Relaxed structures: Li7O2Br3

In Li7O2Br3, every Br atom was replaced by Cl or I. Each began in the structure of Li7O2Br3, and the atoms and the lattice relaxed within its symmetry.

Li7O2Br3 (I4/mmm), relaxed in r2SCAN (our DFT code):
{"group": "I4/mmm", "cell": {"a": 3.931, "c": 21.615}, "sites": [["Br", "2b", 0, 0, 0.5], ["Br", "4e", 0, 0, 0.3119], ["Li", "2a", 0, 0, 0], ["Li", "4e", 0, 0, 0.1785], ["Li", "8g", 0, 0.5, 0.0923], ["O", "4e", 0, 0, 0.0912]]}

Li7O2Br3 (I4/mmm), relaxed in r2SCAN+D4 (our DFT code):
{"group": "I4/mmm", "cell": {"a": 3.918, "c": 21.495}, "sites": [["Br", "2b", 0, 0, 0.5], ["Br", "4e", 0, 0, 0.3116], ["Li", "2a", 0, 0, 0], ["Li", "4e", 0, 0, 0.1791], ["Li", "8g", 0, 0.5, 0.0925], ["O", "4e", 0, 0, 0.0915]]}

Li7O2Cl3 (I4/mmm), relaxed in r2SCAN (our DFT code):
{"group": "I4/mmm", "cell": {"a": 3.826, "c": 20.429}, "sites": [["Cl", "2b", 0, 0, 0.5], ["Cl", "4e", 0, 0, 0.3102], ["Li", "2a", 0, 0, 0], ["Li", "4e", 0, 0, 0.1871], ["Li", "8g", 0, 0.5, 0.0949], ["O", "4e", 0, 0, 0.0945]]}

Li7O2I3 (I4/mmm), relaxed in r2SCAN (our DFT code):
{"group": "I4/mmm", "cell": {"a": 4.107, "c": 24.224}, "sites": [["I", "2b", 0, 0, 0.5], ["I", "4e", 0, 0, 0.3181], ["Li", "2a", 0, 0, 0], ["Li", "4e", 0, 0, 0.1603], ["Li", "8g", 0, 0.5, 0.0864], ["O", "4e", 0, 0, 0.0839]]}

Li7O2I3 (I4/mmm), relaxed in r2SCAN+D4 (our DFT code):
{"group": "I4/mmm", "cell": {"a": 4.094, "c": 23.865}, "sites": [["I", "2b", 0, 0, 0.5], ["I", "4e", 0, 0, 0.3166], ["Li", "2a", 0, 0, 0], ["Li", "4e", 0, 0, 0.1623], ["Li", "8g", 0, 0.5, 0.0873], ["O", "4e", 0, 0, 0.0849]]}

Li7O2Cl3 (I4/mmm), held on the lattice of Li7O2Br3, relaxed in r2SCAN (our DFT code):
{"group": "I4/mmm", "cell": {"a": 3.931, "c": 21.625}, "sites": [["Cl", "2b", 0, 0, 0.5], ["Cl", "4e", 0, 0, 0.3144], ["Li", "2a", 0, 0, 0], ["Li", "4e", 0, 0, 0.1799], ["Li", "8g", 0, 0.5, 0.0921], ["O", "4e", 0, 0, 0.0915]]}

Li7O2Cl3 (I4/mmm), held on the lattice of Li7O2Br3, relaxed in PBEsol (our DFT code):
{"group": "I4/mmm", "cell": {"a": 3.912, "c": 21.4}, "sites": [["Cl", "2b", 0, 0, 0.5], ["Cl", "4e", 0, 0, 0.3127], ["Li", "2a", 0, 0, 0], ["Li", "4e", 0, 0, 0.1822], ["Li", "8g", 0, 0.5, 0.0931], ["O", "4e", 0, 0, 0.0926]]}

Li7O2Cl3 (I4/mmm), held on the lattice of Li7O2Br3, relaxed in vdW-DF3-opt1 (Quantum ESPRESSO):
{"group": "I4/mmm", "cell": {"a": 3.917, "c": 21.381}, "sites": [["Cl", "2b", 0, 0, 0.5], ["Cl", "4e", 0, 0, 0.3117], ["Li", "2a", 0, 0, 0], ["Li", "4e", 0, 0, 0.1835], ["Li", "8g", 0, 0.5, 0.0936], ["O", "4e", 0, 0, 0.093]]}
